ZrCuNi3Ga (R3m)

ZrCuNi3Ga was built from ZrNi4Ga (F-43m) by replacing 25% of the Ni by Cu in an ordered pattern.

The DFT code relaxed the cell in r2SCAN, with the DFT code's soft PAW datasets, plane waves to 500 eV, Gaussian smearing of 0.1 eV. A copy was also relaxed with the hybrid HSE06, PBEsol and the machine-learned potential PET-OMat-S.

Computing times, on virtual CPUs of a shared AMD EPYC server
Method | k-points | One run
r2SCAN | 10×10×10 | 88 s on 1 CPU
PBEsol | 10×10×10 | 52 s on 1 CPU
r2SCAN+rVV10 | 10×10×10 | 53 s on 1 CPU
HSE06 | 8×8×8 | 76 s on 6 CPUs
PET-OMat-S | n/a | under 1 s on 1 CPU
One run is the wall time to compute the 6-atom cell from scratch, at fixed geometry with those k-points, plus any analysis of its bands, orbitals and charges, which differs between methods.

The properties listed below are for a state with no moment on Ni. HSE06 tends to make a metal's bands too wide and its moments too large, so a GGA is often nearer to measurement. The density of states is a broadened average over interpolated bands, and can be 20% or more from the value at the Fermi level itself.

Formation energy (eV/atom): r2SCAN gives −0.357, HSE06 gives −0.329, PBEsol gives −0.394, PET-OMat-S gives −0.373
Volume per atom (Å³): r2SCAN gives 12.96, HSE06 gives 13.05, PBEsol gives 12.80, PET-OMat-S gives 13.27
Bulk modulus (GPa): PBEsol gives 180, PET-OMat-S gives 154
Density of states within 0.4 eV of E_F (states/eV per atom): r2SCAN gives 0.68, HSE06 gives 0.49, PBEsol gives 0.71
Shear modulus (GPa): PBEsol gives 60, PET-OMat-S gives 56
Debye temperature from elasticity (K): PBEsol gives 376, PET-OMat-S gives 365

It has no band gap in r2SCAN. It has none in HSE06 either.

At 0 K, r2SCAN finds no imaginary vibration at the zone centre, though HSE06 finds it unstable, with imaginary vibration at the zone centre (down to 80i cm⁻¹).

Trigonal, R3m (No. 160, hexagonal axes), with a = 4.829 Å, c = 11.548 Å
Cu 3a (0, 0, 0.3770)
Ni 9b (0.1673, 0.3345, 0.2101)
Ga 3a (0, 0, 0.7467)
Zr 3a (0, 0, 0.9960)